Relaxed structures: CaBSi

Films of CaBSi with (11-20) faces were cut to different thicknesses. Each has the bulk's composition, and bare surfaces. The in-plane lattice was held at the bulk's, and all atoms relaxed.

CaBSi (P-6m2), relaxed in r2SCAN (our DFT code):
{"group": "P-6m2", "cell": {"a": 3.55, "c": 4.362}, "sites": [["B", "1f", "2/3", "1/3", 0.5], ["Ca", "1a", 0, 0, 0], ["Si", "1d", "1/3", "2/3", 0.5]]}

CaBSi (P-6m2), relaxed in PBEsol (our DFT code):
{"group": "P-6m2", "cell": {"a": 3.533, "c": 4.3}, "sites": [["B", "1f", "2/3", "1/3", 0.5], ["Ca", "1a", 0, 0, 0], ["Si", "1d", "1/3", "2/3", 0.5]]}

CaBSi (P-6m2), relaxed in LDA (CP2K):
{"group": "P-6m2", "cell": {"a": 3.504, "c": 4.28}, "sites": [["B", "1f", "2/3", "1/3", 0.5], ["Ca", "1a", 0, 0, 0], ["Si", "1d", "1/3", "2/3", 0.5]]}

The (11-20) surface of CaBSi (P-6m2), 8.8 Å film, relaxed in r2SCAN (our DFT code):
15
Lattice="4.3623 0 0 0 6.1492 0 0 0 20.0673" pbc="T T F"
Ca 0 3.22 6.106
Si 2.181 0.993 6.423
B 2.181 5.199 6.681
Ca 0 0.014 8.178
Si 2.181 4.028 8.242
B 2.181 1.99 8.258
Si 2.181 0.975 10.034
Ca 0 3.05 10.034
B 2.181 5.058 10.034
B 2.181 1.99 11.81
Si 2.181 4.028 11.826
Ca 0 0.014 11.889
B 2.181 5.199 13.386
Si 2.181 0.993 13.644
Ca 0 3.22 13.962

The (11-20) surface of CaBSi (P-6m2), 8.8 Å film, relaxed in PBEsol (our DFT code):
15
Lattice="4.3004 0 0 0 6.1192 0 0 0 20.0673" pbc="T T F"
Ca 0 3.212 6.156
Si 2.15 0.997 6.432
B 2.15 5.176 6.698
Ca 0 0.011 8.2
B 2.15 1.976 8.265
Si 2.15 4.004 8.255
Si 2.15 0.966 10.034
Ca 0 3.027 10.034
B 2.15 5.031 10.034
B 2.15 1.976 11.802
Si 2.15 4.004 11.812
Ca 0 0.011 11.867
B 2.15 5.176 13.37
Si 2.15 0.997 13.635
Ca 0 3.212 13.911

The (11-20) surface of CaBSi (P-6m2), 8.8 Å film, relaxed in LDA (CP2K):
15
Lattice="4.2802 0 0 0 6.0695 0 0 0 20.0673" pbc="T T F"
Ca 0 3.18 6.161
Si 2.14 0.99 6.468
B 2.14 5.136 6.728
Ca 0 0.009 8.215
B 2.14 1.963 8.284
Si 2.14 3.972 8.27
Si 2.14 0.957 10.034
Ca 0 3.003 10.034
B 2.14 4.99 10.034
B 2.14 1.963 11.783
Si 2.14 3.972 11.797
Ca 0 0.009 11.852
B 2.14 5.136 13.339
Si 2.14 0.99 13.599
Ca 0 3.18 13.907

The (11-20) surface of CaBSi (P-6m2), 10.6 Å film, relaxed in r2SCAN (our DFT code):
18
Lattice="4.3623 0 0 0 6.1492 0 0 0 21.8341" pbc="T T F"
Ca 0 3.247 6.071
Si 2.181 0.997 6.425
B 2.181 5.193 6.638
Ca 0 0.017 8.145
Si 2.181 4.048 8.232
B 2.181 2.007 8.257
Si 2.181 0.977 10.021
Ca 0 3.045 10.001
B 2.181 5.065 10.036
B 2.181 1.99 11.798
Si 2.181 4.051 11.813
Ca 0 6.12 11.833
Si 2.181 0.973 13.602
B 2.181 5.082 13.577
Ca 0 3.092 13.689
B 2.181 2.119 15.196
Si 2.181 4.072 15.409
Ca 0 0.172 15.763

The (11-20) surface of CaBSi (P-6m2), 10.6 Å film, relaxed in PBEsol (our DFT code):
18
Lattice="4.3004 0 0 0 6.1192 0 0 0 21.8341" pbc="T T F"
Ca 0 3.235 6.136
Si 2.15 1.004 6.439
B 2.15 5.175 6.666
Ca 0 0.014 8.172
B 2.15 1.996 8.27
Si 2.15 4.024 8.253
Si 2.15 0.968 10.025
Ca 0 3.022 10.01
B 2.15 5.039 10.042
B 2.15 1.98 11.792
Si 2.15 4.028 11.809
Ca 0 6.082 11.824
Si 2.15 0.964 13.581
B 2.15 5.055 13.564
Ca 0 3.074 13.662
B 2.15 2.115 15.168
Si 2.15 4.063 15.395
Ca 0 0.175 15.699

The (11-20) surface of CaBSi (P-6m2), 10.6 Å film, relaxed in LDA (CP2K):
18
Lattice="4.2802 0 0 0 6.0695 0 0 0 21.8341" pbc="T T F"
Ca 0 3.2 6.156
Si 2.14 0.999 6.48
B 2.14 5.14 6.715
Ca 0 0.015 8.196
B 2.14 1.98 8.294
Si 2.14 3.99 8.277
Si 2.14 0.959 10.033
Ca 0 2.996 10.02
B 2.14 4.999 10.049
B 2.14 1.964 11.785
Si 2.14 3.994 11.801
Ca 0 6.03 11.814
B 2.14 5.015 13.54
Si 2.14 0.955 13.557
Ca 0 3.049 13.638
B 2.14 2.105 15.119
Si 2.14 4.034 15.355
Ca 0 0.165 15.678
